Relaxed structures: PtPd2Al

One point defect at a time was put into PtPd2Al: Pt-on-Al antisite; Al-on-Pd antisite (12-fold site). The perfect cell has 32 atoms. Its lattice was held, and the atoms relaxed.

PtPd2Al (Fmmm), relaxed in r2SCAN+rVV10:
{"group": "Fmmm", "cell": {"a": 7.552, "b": 7.672, "c": 7.994}, "sites": [["Al", "8i", 0, 0, 0.2487], ["Pd", "8f", 0.25, 0.25, 0.25], ["Pd", "8h", 0, 0.1991, 0], ["Pt", "8g", 0.1992, 0, 0.5]]}

A neutral Pt-on-Al antisite in PtPd2Al (Fmmm), 32-atom cell, relaxed in r2SCAN:
{"group": "Imm2", "cell": {"a": 7.57, "b": 15.41, "c": 8.028}, "sites": [["Al", "2a", 0, 0, 0.2518], ["Al", "2b", 0, 0.5, 0.2497], ["Al", "2b", 0, 0.5, 0.7475], ["Al", "4d", 0, 0.2485, 0.7516], ["Al", "4d", 0, 0.2489, 0.2492], ["Pd", "4d", 0, 0.1034, 0.4892], ["Pd", "4d", 0, 0.1482, 0], ["Pd", "4d", 0, 0.3491, 0.0011], ["Pd", "4d", 0, 0.3988, 0.4994], ["Pd", "8e", 0.2456, 0.3732, 0.7504], ["Pd", "8e", 0.2462, 0.3736, 0.2497], ["Pt", "2a", 0, 0, 0.7494], ["Pt", "4c", 0.2016, 0.5, 0.9996], ["Pt", "4c", 0.2075, 0, 0.011], ["Pt", "8e", 0.2009, 0.2505, 0.4996]]}

A neutral Pt-on-Al antisite in PtPd2Al (Fmmm), 32-atom cell, relaxed in PBEsol:
{"group": "Imm2", "cell": {"a": 7.567, "b": 15.293, "c": 7.954}, "sites": [["Al", "2a", 0, 0, 0.7496], ["Al", "2b", 0, 0.5, 0.2508], ["Al", "2b", 0, 0.5, 0.7496], ["Al", "4d", 0, 0.2489, 0.249], ["Al", "4d", 0, 0.249, 0.751], ["Pd", "4d", 0, 0.1073, 0.5083], ["Pd", "4d", 0, 0.1441, 0.0001], ["Pd", "4d", 0, 0.3537, 0.9993], ["Pd", "4d", 0, 0.3945, 0.4994], ["Pd", "8e", 0.247, 0.3739, 0.7501], ["Pd", "8e", 0.2471, 0.3739, 0.2496], ["Pt", "2a", 0, 0, 0.2505], ["Pt", "4c", 0.2107, 0.5, 0.9996], ["Pt", "4c", 0.2159, 0, 0.9926], ["Pt", "8e", 0.2095, 0.2505, 0.5005]]}

A neutral Pt-on-Al antisite in PtPd2Al (Fmmm), 32-atom cell, relaxed in r2SCAN+rVV10:
{"group": "Imm2", "cell": {"a": 7.552, "b": 15.344, "c": 7.994}, "sites": [["Al", "2a", 0, 0, 0.2526], ["Al", "2a", 0, 0, 0.7497], ["Al", "2b", 0, 0.5, 0.7486], ["Al", "4d", 0, 0.2511, 0.7509], ["Al", "4d", 0, 0.2515, 0.2483], ["Pd", "4d", 0, 0.1021, 0.5005], ["Pd", "4d", 0, 0.1503, 0.9989], ["Pd", "4d", 0, 0.3525, 0.9999], ["Pd", "4d", 0, 0.396, 0.5105], ["Pd", "8e", 0.2458, 0.1266, 0.2496], ["Pd", "8e", 0.2465, 0.1264, 0.7502], ["Pt", "2b", 0, 0.5, 0.2506], ["Pt", "4c", 0.2028, 0, 0.0001], ["Pt", "4c", 0.209, 0.5, 0.9899], ["Pt", "8e", 0.2024, 0.2495, 0.5003]]}

A neutral Al-on-Pd antisite (12-fold site) in PtPd2Al (Fmmm), 32-atom cell, relaxed in r2SCAN:
{"group": "I222", "cell": {"a": 7.57, "b": 8.028, "c": 15.41}, "sites": [["Al", "2b", 0, 0.5, 0.5], ["Al", "8k", 0.2332, 0.0052, 0.8668], ["Al", "8k", 0.2497, 0.0029, 0.6225], ["Pd", "2a", 0, 0, 0], ["Pd", "2c", 0, 0, 0.5], ["Pd", "2d", 0, 0.5, 0], ["Pd", "4i", 0, 0, 0.2588], ["Pd", "4j", 0, 0.5, 0.2464], ["Pd", "8k", 0.2475, 0.2587, 0.4761], ["Pd", "8k", 0.2487, 0.2467, 0.2723], ["Pt", "8k", 0.0443, 0.2482, 0.1248], ["Pt", "8k", 0.049, 0.2697, 0.6223]]}

A neutral Al-on-Pd antisite (12-fold site) in PtPd2Al (Fmmm), 32-atom cell, relaxed in PBEsol:
{"group": "I222", "cell": {"a": 7.567, "b": 7.954, "c": 15.293}, "sites": [["Al", "2d", 0, 0.5, 0], ["Al", "8k", 0.2344, 0.0035, 0.367], ["Al", "8k", 0.2495, 0.0018, 0.1227], ["Pd", "2a", 0, 0, 0], ["Pd", "2b", 0, 0.5, 0.5], ["Pd", "2c", 0, 0, 0.5], ["Pd", "4i", 0, 0, 0.2427], ["Pd", "4j", 0, 0.5, 0.253], ["Pd", "8k", 0.2476, 0.2592, 0.9791], ["Pd", "8k", 0.2488, 0.2471, 0.7696], ["Pt", "8k", 0.0388, 0.2493, 0.6247], ["Pt", "8k", 0.0428, 0.267, 0.1229]]}

A neutral Al-on-Pd antisite (12-fold site) in PtPd2Al (Fmmm), 32-atom cell, relaxed in r2SCAN+rVV10:
{"group": "I222", "cell": {"a": 7.552, "b": 7.994, "c": 15.344}, "sites": [["Al", "2d", 0, 0.5, 0], ["Al", "8k", 0.2337, 0.005, 0.3669], ["Al", "8k", 0.2496, 0.0025, 0.1226], ["Pd", "2a", 0, 0, 0], ["Pd", "2b", 0, 0.5, 0.5], ["Pd", "2c", 0, 0, 0.5], ["Pd", "4i", 0, 0, 0.2415], ["Pd", "4j", 0, 0.5, 0.2535], ["Pd", "8k", 0.2477, 0.2586, 0.9768], ["Pd", "8k", 0.2487, 0.2468, 0.7717], ["Pt", "8k", 0.0431, 0.2484, 0.6248], ["Pt", "8k", 0.0475, 0.2691, 0.1225]]}
